Relaxed structures: NbN

The outermost plane of Nb on both faces of a (11-20) film of NbN was replaced by V, Mo or Ta. The film has 10 atoms in its cell. They relaxed, at the in-plane lattice that an earlier step gave it.

A (11-20) film of NbN, about 7 Å thick, relaxed in PBEsol (Quantum ESPRESSO):
10
Lattice="5.0818 0 0 0 2.8555 0 0 0 18.8675" pbc="T T F"
Nb 4.341 1.428 6.59
N 0.719 0 6.666
N 3.382 0 7.95
Nb 1.698 1.428 7.944
N 0.883 0 9.434
Nb 4.247 1.428 9.434
N 3.382 0 10.918
Nb 1.698 1.428 10.923
N 0.719 0 12.202
Nb 4.341 1.428 12.277

A (11-20) film of NbN, about 7 Å thick, with V for the outermost Nb, spin-polarized, relaxed in PBEsol (Quantum ESPRESSO):
10
Lattice="5.0818 0 0 0 2.8555 0 0 0 18.6814" pbc="T T F"
N 0.631 0 6.622
V 4.398 1.428 6.678
Nb 1.707 1.428 7.83
N 3.393 0 7.866
N 0.902 0 9.341
Nb 4.248 1.428 9.341
N 3.393 0 10.815
Nb 1.707 1.428 10.852
V 4.398 1.428 12.004
N 0.631 0 12.06

A (11-20) film of NbN, about 7 Å thick, with Mo for the outermost Nb, relaxed in PBEsol (Quantum ESPRESSO):
10
Lattice="5.0818 0 0 0 2.8555 0 0 0 18.6814" pbc="T T F"
N 0.681 0 6.564
Mo 4.344 1.428 6.594
Nb 1.714 1.428 7.822
N 3.386 0 7.894
N 0.899 0 9.341
Nb 4.262 1.428 9.341
N 3.386 0 10.787
Nb 1.714 1.428 10.86
N 0.681 0 12.118
Mo 4.344 1.428 12.087

A (11-20) film of NbN, about 7 Å thick, with Ta for the outermost Nb, relaxed in PBEsol (Quantum ESPRESSO):
10
Lattice="5.0818 0 0 0 2.8555 0 0 0 18.6814" pbc="T T F"
Ta 4.345 1.428 6.506
N 0.706 0 6.564
N 3.388 0 7.832
Nb 1.698 1.428 7.848
N 0.886 0 9.341
Nb 4.251 1.428 9.341
N 3.388 0 10.849
Nb 1.698 1.428 10.833
N 0.706 0 12.118
Ta 4.345 1.428 12.175
